Relaxed structures: Ag3Al5

Films of Ag3Al5 with (010) faces were cut to different thicknesses. Each has the bulk's composition, and bare surfaces. Indices refer to the conventional cell of the ordered crystal (Cm). On the cubic axes of the simpler crystal in which Al and Ag aren't told apart, (010) is of the type {110}. The in-plane lattice was held at the bulk's, and all atoms relaxed.

The (010) surface of Ag3Al5 (Cm), 4.4 Å film, relaxed in r2SCAN:
24
Lattice="5.0172 -0.0014 0 -1.672 17.8263 0 0 0 15.9075" pbc="T T F"
Ag 2.326 0.004 6.5
Ag 0.039 8.945 6.524
Al 1.475 11.123 6.533
Al 2.916 13.328 6.508
Al -0.794 15.603 6.543
Al 3.768 2.211 6.56
Al 0.157 4.403 6.569
Ag 1.621 6.561 6.555
Ag 4.851 0.002 7.954
Al 1.295 2.165 7.954
Al 2.707 4.439 7.954
Al 4.195 6.722 7.954
Ag 2.551 8.914 7.954
Al 3.974 11.094 7.954
Al 0.36 13.303 7.954
Ag 1.712 15.452 7.954
Al 3.768 2.211 9.348
Al 0.157 4.403 9.339
Ag 2.326 0.004 9.408
Ag 1.621 6.561 9.352
Ag 0.039 8.945 9.383
Al 1.475 11.123 9.375
Al 2.916 13.328 9.399
Al -0.794 15.603 9.365

The (010) surface of Ag3Al5 (Cm), 4.4 Å film, relaxed in PBEsol:
24
Lattice="5.0135 0.0009 0 -1.6628 17.6668 0 0 0 15.9075" pbc="T T F"
Ag 2.33 0.008 6.529
Al 3.771 2.182 6.548
Ag 0.029 8.852 6.538
Al 1.48 10.998 6.526
Al 2.912 13.216 6.508
Al -0.786 15.492 6.54
Al 0.169 4.374 6.559
Ag 1.635 6.508 6.565
Ag 4.843 0.006 7.954
Al 1.295 2.14 7.954
Al 2.711 4.411 7.954
Al 4.197 6.688 7.954
Ag 2.535 8.834 7.954
Al 3.976 10.974 7.954
Al 0.364 13.18 7.954
Ag 1.718 15.315 7.954
Al 0.169 4.374 9.349
Ag 1.635 6.508 9.342
Ag 2.33 0.008 9.379
Al 3.771 2.182 9.36
Ag 0.029 8.852 9.37
Al 1.48 10.998 9.381
Al 2.912 13.216 9.399
Al -0.786 15.492 9.367

The (010) surface of Ag3Al5 (Cm), 5.8 Å film, relaxed in r2SCAN:
32
Lattice="5.0172 -0.0014 0 -1.672 17.8263 0 0 0 17.3613" pbc="T T F"
Ag 2.513 0.04 6.492
Al 4.196 2.157 6.525
Al 0.734 4.363 6.472
Ag 2.371 6.488 6.549
Ag -0.77 9.004 6.471
Al 0.882 11.149 6.551
Al 2.507 13.356 6.619
Al -0.901 15.586 6.713
Al -0.134 6.741 7.709
Ag 1.725 8.932 7.775
Ag -1.633 17.824 7.841
Al 1.691 2.167 7.914
Al 3.322 4.392 7.859
Al 3.378 11.1 7.91
Ag 1.566 15.5 7.869
Al -0.031 13.326 8.041
Al 0.805 4.413 9.32
Al 0.855 11.08 9.447
Al 4.214 2.187 9.451
Ag 2.402 6.587 9.492
Ag -0.797 8.91 9.52
Al 2.486 13.305 9.502
Ag 2.561 0.019 9.586
Al -0.97 15.655 9.652
Al -0.065 6.673 10.648
Al 3.343 4.443 10.742
Al 1.718 2.236 10.81
Al 3.36 11.07 10.837
Ag 1.535 15.401 10.812
Ag 0.066 0.091 10.89
Ag 1.677 8.953 10.869
Al -0.103 13.276 10.889

The (010) surface of Ag3Al5 (Cm), 5.8 Å film, relaxed in PBEsol:
32
Lattice="5.0135 0.0009 0 -1.6628 17.6668 0 0 0 17.3613" pbc="T T F"
Ag 2.497 0.029 6.542
Al 4.177 2.125 6.49
Al 0.759 4.335 6.456
Ag -0.817 8.925 6.494
Al 0.861 11.029 6.517
Ag 2.408 6.444 6.578
Al 2.531 13.235 6.571
Al -0.856 15.476 6.712
Al -0.095 6.708 7.711
Ag 1.691 8.853 7.796
Ag 0.011 0.006 7.865
Al 1.671 2.135 7.916
Al 3.34 4.36 7.875
Al 3.346 10.989 7.918
Ag 1.61 15.348 7.87
Al -0.009 13.204 8.033
Al 0.822 4.37 9.328
Al 4.178 2.156 9.443
Al 0.84 10.969 9.445
Ag 2.441 6.515 9.492
Ag -0.82 8.839 9.496
Al 2.508 13.194 9.486
Ag 2.523 0.02 9.565
Al -0.927 15.542 9.65
Al -0.025 6.643 10.65
Al 1.692 2.196 10.844
Al 3.363 4.402 10.79
Ag 1.666 8.863 10.82
Ag 1.577 15.277 10.783
Ag 0.015 0.092 10.867
Al 3.345 10.959 10.871
Al -0.072 13.169 10.905

The (010) surface of Ag3Al5 (Cm), 7.3 Å film, relaxed in r2SCAN:
40
Lattice="5.0172 -0.0014 0 -1.672 17.8263 0 0 0 18.815" pbc="T T F"
Ag 2.437 0.029 6.452
Ag -0.711 8.995 6.498
Al 4.083 2.157 6.576
Al 0.703 4.41 6.603
Ag 2.35 6.497 6.567
Al 0.936 11.131 6.58
Al 2.603 13.353 6.619
Al -0.85 15.601 6.607
Al -0.127 6.733 7.781
Ag 1.784 8.938 7.849
Ag 1.615 15.482 7.844
Ag 3.295 17.822 7.838
Al 1.601 2.162 7.947
Al 3.242 4.392 7.926
Al 3.437 11.093 7.922
Al 0.022 13.342 7.983
Al 4.067 2.151 9.408
Al 0.732 4.476 9.408
Ag 2.503 6.597 9.408
Ag -0.714 8.865 9.408
Al 0.889 11.079 9.408
Al 2.577 13.326 9.408
Al -0.94 15.663 9.408
Ag 0.782 17.796 9.408
Al 0.022 13.342 10.832
Al 1.601 2.162 10.868
Al 3.242 4.392 10.889
Al 3.437 11.093 10.893
Al -0.127 6.733 11.034
Ag 1.784 8.938 10.966
Ag 1.615 15.482 10.971
Ag 3.295 17.822 10.977
Al 4.083 2.157 12.239
Al 0.703 4.41 12.212
Ag 2.35 6.497 12.248
Al 0.936 11.131 12.235
Al 2.603 13.353 12.196
Al -0.85 15.601 12.208
Ag -0.711 8.995 12.317
Ag 2.437 0.029 12.363

The (010) surface of Ag3Al5 (Cm), 7.3 Å film, relaxed in PBEsol:
40
Lattice="5.0135 0.0009 0 -1.6628 17.6668 0 0 0 18.815" pbc="T T F"
Ag 2.448 0.02 6.499
Ag -0.762 8.901 6.52
Al 4.085 2.13 6.552
Al 0.739 4.39 6.588
Ag 2.406 6.465 6.587
Al 0.889 11.007 6.554
Al 2.592 13.235 6.587
Al -0.828 15.483 6.598
Al -0.075 6.704 7.802
Ag 3.302 17.665 7.849
Al 1.608 2.13 7.936
Al 3.273 4.359 7.92
Ag 1.744 8.859 7.872
Al 3.399 10.982 7.907
Ag 1.633 15.335 7.863
Al 0.014 13.217 7.97
Al 4.077 2.115 9.408
Al 0.76 4.437 9.408
Ag 2.53 6.529 9.408
Ag -0.758 8.809 9.408
Al 0.859 10.967 9.408
Al 2.574 13.216 9.408
Al -0.917 15.539 9.408
Ag 0.795 17.636 9.408
Al 0.014 13.217 10.845
Al 1.608 2.13 10.879
Al 3.273 4.359 10.895
Ag 1.744 8.859 10.943
Al 3.399 10.982 10.908
Al -0.075 6.704 11.013
Ag 1.633 15.335 10.952
Ag 3.302 17.665 10.966
Al 0.739 4.39 12.227
Ag 2.406 6.465 12.228
Al 2.592 13.235 12.228
Al -0.828 15.483 12.217
Ag 2.448 0.02 12.316
Al 4.085 2.13 12.263
Ag -0.762 8.901 12.295
Al 0.889 11.007 12.261
